Relaxed structures: K5AuP2

In K5AuP2, every P atom was replaced by As, Sb or Bi. Each began in the structure of K5AuP2, and the atoms and the lattice relaxed within its symmetry.

K5AuSb2 (R-3m), relaxed in HSE06 (VASP):
{"group": "R-3m", "cell": {"a": 5.976, "c": 28.952}, "sites": [["Au", "3b", 0, 0, 0.5], ["K", "3a", 0, 0, 0], ["K", "6c", 0, 0, 0.1313], ["K", "6c", 0, 0, 0.2832], ["Sb", "6c", 0, 0, 0.4085]]}

K5AuSb2 (R-3m), relaxed in PBEsol (VASP):
{"group": "R-3m", "cell": {"a": 5.9, "c": 28.554}, "sites": [["Au", "3b", 0, 0, 0.5], ["K", "3a", 0, 0, 0], ["K", "6c", 0, 0, 0.1325], ["K", "6c", 0, 0, 0.2827], ["Sb", "6c", 0, 0, 0.4078]]}

K5AuSb2 (R-3m), relaxed in r2SCAN (VASP):
{"group": "R-3m", "cell": {"a": 5.944, "c": 28.838}, "sites": [["Au", "3b", 0, 0, 0.5], ["K", "3a", 0, 0, 0], ["K", "6c", 0, 0, 0.1329], ["K", "6c", 0, 0, 0.2834], ["Sb", "6c", 0, 0, 0.4082]]}

K5AuAs2 (R-3m), held on the lattice of K5AuP2, relaxed in HSE06 (VASP):
{"group": "R-3m", "cell": {"a": 5.635, "c": 26.615}, "sites": [["As", "6c", 0, 0, 0.4071], ["Au", "3b", 0, 0, 0.5], ["K", "3a", 0, 0, 0], ["K", "6c", 0, 0, 0.1308], ["K", "6c", 0, 0, 0.2825]]}

K5AuAs2 (R-3m), held on the lattice of K5AuP2, relaxed in PBEsol (VASP):
{"group": "R-3m", "cell": {"a": 5.57, "c": 26.269}, "sites": [["As", "6c", 0, 0, 0.4063], ["Au", "3b", 0, 0, 0.5], ["K", "3a", 0, 0, 0], ["K", "6c", 0, 0, 0.1315], ["K", "6c", 0, 0, 0.2818]]}

K5AuAs2 (R-3m), held on the lattice of K5AuP2, relaxed in r2SCAN (VASP):
{"group": "R-3m", "cell": {"a": 5.605, "c": 26.473}, "sites": [["As", "6c", 0, 0, 0.4066], ["Au", "3b", 0, 0, 0.5], ["K", "3a", 0, 0, 0], ["K", "6c", 0, 0, 0.1317], ["K", "6c", 0, 0, 0.2824]]}
